Relaxed structures: InSe

Biaxial strain was applied to a sheet of InSe in its plane. Positive strain is tensile. Only the atoms relaxed in the strained cells.

A sheet of InSe, -2% biaxial strain in its plane, relaxed in PBE (VASP):
4
Lattice="4.0028 0 0 -2.0014 3.4665 0 0 0 18.3632" pbc="T T F"
Se 0 2.311 6.451
In 0 0 7.772
In 0 0 10.592
Se 0 2.311 11.913

A sheet of InSe, -1% biaxial strain in its plane, relaxed in PBE (VASP):
4
Lattice="4.0436 0 0 -2.0218 3.5019 0 0 0 18.3632" pbc="T T F"
Se 0 2.335 6.472
In 0 0 7.771
In 0 0 10.593
Se 0 2.335 11.893
